Computed properties of NaAlCr2O8 (C2/m)

This crystal was built from NaGaCr2O8 (C2/m) by replacing Ga by Al.

How was it computed?
VASP relaxed the cell in HSE06, with PBE PAW potentials (O, Na_pv, Al, Cr_pv), a 520 eV cutoff, Gaussian smearing of 0.02 eV, 25% exact exchange screened at 0.2 1/Å, and energies, forces and stresses corrected to twice the k-points along each axis by r2SCAN's change. That geometry also served for local-orbital PBEsol+U (SIESTA; U = 4 eV on Cr 3d, U = 4.5 eV on Fe 3d). A copy was also relaxed with r2SCAN (VASP).

Computing times, on virtual CPUs of a shared Intel Xeon server
Method | k-points | One run
HSE06 (VASP) | 3×3×2 | not given
r2SCAN (VASP) | 6×6×4 | not given
PBEsol+U (SIESTA) | 6×6×4 | 85 s on 4 CPUs
HLE17 (VASP) | 6×6×4 | not given
B3PW91 (VASP) | 3×3×2 | not given
One run is the wall time to compute the 12-atom cell from scratch, at fixed geometry with those k-points, plus any analysis of its bands, orbitals and charges, which differs between methods. Semilocal runs correct the energies, forces and stresses of HSE06 (VASP) for a coarse k-mesh, and a single run's time leaves them out.

The properties listed below are for a state with no moment on Cr. The HSE06 k-mesh is coarse, which can put its gap about 0.1 eV off.

What does the calculation predict?
Band gap (eV): HSE06 gives 3.64, r2SCAN gives 2.20, PBEsol+U gives 2.47
Formation energy (eV/atom): HSE06 gives −1.883, r2SCAN gives −2.136
Volume per atom (Å³): HSE06 gives 13.12, r2SCAN gives 12.74
Harmonic-mean electron mass (m_e): r2SCAN gives 2.603

In HSE06 the gap is indirect; the valence edge is mainly O p.

What is known of its stability?
At 0 K, the machine-learned potential SevenNet-l3i5 finds no imaginary vibration in a supercell of 48 atoms.

Where are the atoms?
data_NaAlCr2O8
_symmetry_space_group_name_H-M 'C2/m'
_symmetry_Int_Tables_number 12
_cell_length_a 8.519
_cell_length_b 5.363
_cell_length_c 6.891
_cell_angle_alpha 90
_cell_angle_beta 90.37
_cell_angle_gamma 90
loop_
_atom_site_label
_atom_site_fract_x
_atom_site_fract_y
_atom_site_fract_z
O1 0.2158 0 0.5643
O2 0.7119 0 0.0659
O3 0.0348 0.2445 0.306
Na1 0 0 0
Cr1 0.6429 0 0.2778
Al1 0 0 0.5

Na has 6 O at 2.50 Å; Al has 6 O at 1.89 to 1.90 Å; Cr has 4 O at 1.58 to 1.66 Å.